Relaxed structures: BaCaBiBr

One point defect at a time was put into BaCaBiBr: Ca vacancy; Br vacancy; Bi vacancy. The perfect cell has 32 atoms. Its lattice was held, and the atoms relaxed.

BaCaBiBr (R-3m), relaxed in r2SCAN+D4:
{"group": "R-3m", "cell": {"a": 5.285, "c": 39.081}, "sites": [["Ba", "6c", 0, 0, 0.1082], ["Bi", "6c", 0, 0, 0.3872], ["Br", "6c", 0, 0, 0.1954], ["Ca", "6c", 0, 0, 0.3036]]}

A neutral Ca vacancy in BaCaBiBr (R-3m), 32-atom cell, spin-polarized, relaxed in r2SCAN:
{"group": "R3m", "cell": {"a": 10.607, "c": 39.279}, "sites": [["Ba", "3a", 0, 0, 0.1074], ["Ba", "3a", 0, 0, 0.8876], ["Ba", "9b", 0.0019, 0.5009, 0.1084], ["Ba", "9b", 0.0028, 0.5014, 0.8927], ["Bi", "3a", 0, 0, 0.3899], ["Bi", "3a", 0, 0, 0.6134], ["Bi", "9b", 0.0115, 0.5058, 0.6123], ["Bi", "9b", 0.1676, 0.3352, 0.7203], ["Br", "3a", 0, 0, 0.196], ["Br", "3a", 0, 0, 0.8031], ["Br", "9b", 0.0021, 0.5011, 0.8052], ["Br", "9b", 0.0035, 0.5017, 0.1951], ["Ca", "3a", 0, 0, 0.6977], ["Ca", "9b", 0.0041, 0.502, 0.3048], ["Ca", "9b", 0.1709, 0.3418, 0.0284]]}

A neutral Ca vacancy in BaCaBiBr (R-3m), 32-atom cell, spin-polarized, relaxed in PBEsol:
{"group": "R3m", "cell": {"a": 10.501, "c": 38.398}, "sites": [["Ba", "3a", 0, 0, 0.1119], ["Ba", "3a", 0, 0, 0.892], ["Ba", "9b", 0.1668, 0.3336, 0.2244], ["Ba", "9b", 0.1685, 0.3369, 0.4412], ["Bi", "3a", 0, 0, 0.3877], ["Bi", "3a", 0, 0, 0.6092], ["Bi", "9b", 0.0017, 0.5009, 0.6121], ["Bi", "9b", 0.1702, 0.3404, 0.7216], ["Br", "3a", 0, 0, 0.197], ["Br", "3a", 0, 0, 0.8047], ["Br", "9b", 0.1669, 0.3337, 0.5287], ["Br", "9b", 0.1679, 0.3358, 0.1377], ["Ca", "3a", 0, 0, 0.3023], ["Ca", "9b", 0.0073, 0.5036, 0.3045], ["Ca", "9b", 0.1682, 0.3365, 0.0292]]}

A neutral Ca vacancy in BaCaBiBr (R-3m), 32-atom cell, spin-polarized, relaxed in r2SCAN+D4:
{"group": "R3m", "cell": {"a": 10.571, "c": 39.081}, "sites": [["Ba", "3a", 0, 0, 0.1075], ["Ba", "3a", 0, 0, 0.8878], ["Ba", "9b", 0.0015, 0.5008, 0.1084], ["Ba", "9b", 0.0031, 0.5015, 0.8927], ["Bi", "3a", 0, 0, 0.3898], ["Bi", "3a", 0, 0, 0.6132], ["Bi", "9b", 0.0099, 0.505, 0.6123], ["Bi", "9b", 0.1676, 0.3352, 0.7205], ["Br", "3a", 0, 0, 0.1957], ["Br", "3a", 0, 0, 0.8032], ["Br", "9b", 0.0017, 0.5008, 0.8052], ["Br", "9b", 0.0032, 0.5016, 0.1951], ["Ca", "3a", 0, 0, 0.6977], ["Ca", "9b", 0.0039, 0.502, 0.3047], ["Ca", "9b", 0.1708, 0.3415, 0.0285]]}

A neutral Br vacancy in BaCaBiBr (R-3m), 32-atom cell, relaxed in r2SCAN:
{"group": "R3m", "cell": {"a": 10.607, "c": 39.279}, "sites": [["Ba", "3a", 0, 0, 0.1039], ["Ba", "3a", 0, 0, 0.8918], ["Ba", "9b", 0.0015, 0.5008, 0.1089], ["Ba", "9b", 0.1673, 0.3345, 0.2261], ["Bi", "3a", 0, 0, 0.3875], ["Bi", "3a", 0, 0, 0.6129], ["Bi", "9b", 0.0004, 0.5002, 0.6121], ["Bi", "9b", 0.0009, 0.5004, 0.3869], ["Br", "3a", 0, 0, 0.8045], ["Br", "9b", 0.0008, 0.5004, 0.1953], ["Br", "9b", 0.0155, 0.5077, 0.807], ["Ca", "3a", 0, 0, 0.3015], ["Ca", "3a", 0, 0, 0.6963], ["Ca", "9b", 0.1671, 0.3342, 0.0288], ["Ca", "9b", 0.1676, 0.3352, 0.6369]]}

A neutral Br vacancy in BaCaBiBr (R-3m), 32-atom cell, relaxed in PBEsol:
{"group": "R3m", "cell": {"a": 10.501, "c": 38.398}, "sites": [["Ba", "3a", 0, 0, 0.1091], ["Ba", "3a", 0, 0, 0.8972], ["Ba", "9b", 0.0103, 0.5051, 0.1067], ["Ba", "9b", 0.1677, 0.3354, 0.2244], ["Bi", "3a", 0, 0, 0.3875], ["Bi", "3a", 0, 0, 0.6111], ["Bi", "9b", 0.003, 0.5015, 0.3897], ["Bi", "9b", 0.1669, 0.3339, 0.9459], ["Br", "3a", 0, 0, 0.1961], ["Br", "9b", 0.167, 0.334, 0.1382], ["Br", "9b", 0.1758, 0.3517, 0.5255], ["Ca", "3a", 0, 0, 0.3033], ["Ca", "3a", 0, 0, 0.6969], ["Ca", "9b", 0.0016, 0.5008, 0.3044], ["Ca", "9b", 0.0039, 0.5019, 0.6967]]}

A neutral Br vacancy in BaCaBiBr (R-3m), 32-atom cell, relaxed in r2SCAN+D4:
{"group": "R3m", "cell": {"a": 10.571, "c": 39.081}, "sites": [["Ba", "3a", 0, 0, 0.1042], ["Ba", "3a", 0, 0, 0.8917], ["Ba", "9b", 0.0016, 0.5008, 0.1089], ["Ba", "9b", 0.1668, 0.3337, 0.226], ["Bi", "3a", 0, 0, 0.3876], ["Bi", "3a", 0, 0, 0.6128], ["Bi", "9b", 0.0003, 0.5002, 0.612], ["Bi", "9b", 0.0009, 0.5004, 0.387], ["Br", "3a", 0, 0, 0.8045], ["Br", "9b", 0.0009, 0.5005, 0.1953], ["Br", "9b", 0.0153, 0.5076, 0.807], ["Ca", "3a", 0, 0, 0.3016], ["Ca", "3a", 0, 0, 0.6963], ["Ca", "9b", 0.167, 0.334, 0.0288], ["Ca", "9b", 0.1675, 0.335, 0.6368]]}

A neutral Bi vacancy in BaCaBiBr (R-3m), 32-atom cell, spin-polarized, relaxed in r2SCAN:
{"group": "R3m", "cell": {"a": 10.607, "c": 39.279}, "sites": [["Ba", "3a", 0, 0, 0.3938], ["Ba", "3a", 0, 0, 0.6067], ["Ba", "9b", 0.1671, 0.3343, 0.7251], ["Ba", "9b", 0.1733, 0.3467, 0.9417], ["Bi", "3a", 0, 0, 0.1125], ["Bi", "9b", 0.1671, 0.3343, 0.4468], ["Bi", "9b", 0.1673, 0.3347, 0.2205], ["Br", "3a", 0, 0, 0.3073], ["Br", "3a", 0, 0, 0.6935], ["Br", "9b", 0.1671, 0.3342, 0.0287], ["Br", "9b", 0.1715, 0.343, 0.6356], ["Ca", "3a", 0, 0, 0.1955], ["Ca", "3a", 0, 0, 0.8031], ["Ca", "9b", 0.1668, 0.3335, 0.1377], ["Ca", "9b", 0.175, 0.3499, 0.5305]]}

A neutral Bi vacancy in BaCaBiBr (R-3m), 32-atom cell, spin-polarized, relaxed in PBEsol:
{"group": "R3m", "cell": {"a": 10.501, "c": 38.398}, "sites": [["Ba", "3a", 0, 0, 0.3927], ["Ba", "3a", 0, 0, 0.6064], ["Ba", "9b", 0.0013, 0.5006, 0.6088], ["Ba", "9b", 0.0137, 0.5069, 0.3911], ["Bi", "3a", 0, 0, 0.8884], ["Bi", "9b", 0.0009, 0.5005, 0.8873], ["Bi", "9b", 0.0017, 0.5009, 0.1121], ["Br", "3a", 0, 0, 0.306], ["Br", "3a", 0, 0, 0.6927], ["Br", "9b", 0.0012, 0.5006, 0.3044], ["Br", "9b", 0.0096, 0.5048, 0.6979], ["Ca", "3a", 0, 0, 0.198], ["Ca", "3a", 0, 0, 0.8043], ["Ca", "9b", 0.0177, 0.5089, 0.8023], ["Ca", "9b", 0.1667, 0.3333, 0.5293]]}

A neutral Bi vacancy in BaCaBiBr (R-3m), 32-atom cell, spin-polarized, relaxed in r2SCAN+D4:
{"group": "R3m", "cell": {"a": 10.571, "c": 39.081}, "sites": [["Ba", "3a", 0, 0, 0.3938], ["Ba", "3a", 0, 0, 0.6068], ["Ba", "9b", 0.1671, 0.3342, 0.7251], ["Ba", "9b", 0.1733, 0.3465, 0.9417], ["Bi", "3a", 0, 0, 0.1124], ["Bi", "9b", 0.1672, 0.3344, 0.4467], ["Bi", "9b", 0.1674, 0.3349, 0.2206], ["Br", "3a", 0, 0, 0.3073], ["Br", "3a", 0, 0, 0.6934], ["Br", "9b", 0.1672, 0.3343, 0.0286], ["Br", "9b", 0.1716, 0.3431, 0.6356], ["Ca", "3a", 0, 0, 0.1955], ["Ca", "3a", 0, 0, 0.8031], ["Ca", "9b", 0.1668, 0.3336, 0.1377], ["Ca", "9b", 0.1754, 0.3508, 0.5307]]}
